Relaxed structures: Rh2PdAl3

The amount of Hg in Rh2PdAl3 was varied, by putting it in place of one Al atom (8-fold site) in cells of 24 and 12 atoms. In each cell the atoms and the lattice relaxed.

Rh2PdAl3 (P4/mmm), relaxed in MS-PBEl (VASP):
{"group": "P4/mmm", "cell": {"a": 2.94, "c": 9.458}, "sites": [["Al", "1d", 0.5, 0.5, 0.5], ["Al", "2h", 0.5, 0.5, 0.1744], ["Pd", "1a", 0, 0, 0], ["Rh", "2g", 0, 0, 0.3372]]}

Rh2PdAl3 (P4/mmm), relaxed in rSCAN (VASP):
{"group": "P4/mmm", "cell": {"a": 2.936, "c": 9.456}, "sites": [["Al", "1d", 0.5, 0.5, 0.5], ["Al", "2h", 0.5, 0.5, 0.1753], ["Pd", "1a", 0, 0, 0], ["Rh", "2g", 0, 0, 0.3371]]}

Hg substituting for Al (8-fold site) in Rh2PdAl3 (P4/mmm), 8.33% Hg, relaxed in r2SCAN (VASP):
{"group": "I4/mmm", "cell": {"a": 5.973, "c": 18.72}, "sites": [["Al", "2a", 0, 0, 0], ["Al", "4c", 0, 0.5, 0], ["Al", "4e", 0, 0, 0.1652], ["Al", "4e", 0, 0, 0.3363], ["Al", "8g", 0, 0.5, 0.1641], ["Hg", "2b", 0, 0, 0.5], ["Pd", "8f", 0.25, 0.25, 0.25], ["Rh", "16m", 0.2435, 0.2435, 0.087]]}

Hg substituting for Al (8-fold site) in Rh2PdAl3 (P4/mmm), 8.33% Hg, relaxed in PBEsol (VASP):
{"group": "I4/mmm", "cell": {"a": 5.948, "c": 18.719}, "sites": [["Al", "2a", 0, 0, 0], ["Al", "4c", 0, 0.5, 0], ["Al", "4e", 0, 0, 0.1654], ["Al", "4e", 0, 0, 0.3364], ["Al", "8g", 0, 0.5, 0.1643], ["Hg", "2b", 0, 0, 0.5], ["Pd", "8f", 0.25, 0.25, 0.25], ["Rh", "16m", 0.2438, 0.2438, 0.0869]]}

Hg substituting for Al (8-fold site) in Rh2PdAl3 (P4/mmm), 8.33% Hg, relaxed in MS-PBEl (VASP):
{"group": "I4/mmm", "cell": {"a": 5.967, "c": 18.778}, "sites": [["Al", "2a", 0, 0, 0], ["Al", "4c", 0, 0.5, 0], ["Al", "4e", 0, 0, 0.1657], ["Al", "4e", 0, 0, 0.3362], ["Al", "8g", 0, 0.5, 0.1646], ["Hg", "2b", 0, 0, 0.5], ["Pd", "8f", 0.25, 0.25, 0.25], ["Rh", "16m", 0.2438, 0.2438, 0.087]]}

Hg substituting for Al (8-fold site) in Rh2PdAl3 (P4/mmm), 16.7% Hg, relaxed in r2SCAN (VASP):
{"group": "I4/mmm", "cell": {"a": 4.175, "c": 19.625}, "sites": [["Al", "2a", 0, 0, 0], ["Al", "4e", 0, 0, 0.1656], ["Al", "4e", 0, 0, 0.3347], ["Hg", "2b", 0, 0, 0.5], ["Pd", "4d", 0, 0.5, 0.25], ["Rh", "8g", 0, 0.5, 0.0937]]}

Hg substituting for Al (8-fold site) in Rh2PdAl3 (P4/mmm), 16.7% Hg, relaxed in PBEsol (VASP):
{"group": "I4/mmm", "cell": {"a": 4.157, "c": 19.593}, "sites": [["Al", "2a", 0, 0, 0], ["Al", "4e", 0, 0, 0.1656], ["Al", "4e", 0, 0, 0.3348], ["Hg", "2b", 0, 0, 0.5], ["Pd", "4d", 0, 0.5, 0.25], ["Rh", "8g", 0, 0.5, 0.0932]]}

Hg substituting for Al (8-fold site) in Rh2PdAl3 (P4/mmm), 16.7% Hg, relaxed in MS-PBEl (VASP):
{"group": "I4/mmm", "cell": {"a": 4.178, "c": 19.581}, "sites": [["Al", "2a", 0, 0, 0], ["Al", "4e", 0, 0, 0.1659], ["Al", "4e", 0, 0, 0.3345], ["Hg", "2b", 0, 0, 0.5], ["Pd", "4d", 0, 0.5, 0.25], ["Rh", "8g", 0, 0.5, 0.0932]]}

Hg substituting for Al (8-fold site) in Rh2PdAl3 (P4/mmm), 16.7% Hg, relaxed in rSCAN (VASP):
{"group": "I4/mmm", "cell": {"a": 4.175, "c": 19.65}, "sites": [["Al", "2a", 0, 0, 0], ["Al", "4e", 0, 0, 0.1655], ["Al", "4e", 0, 0, 0.3348], ["Hg", "2b", 0, 0, 0.5], ["Pd", "4d", 0, 0.5, 0.25], ["Rh", "8g", 0, 0.5, 0.0939]]}
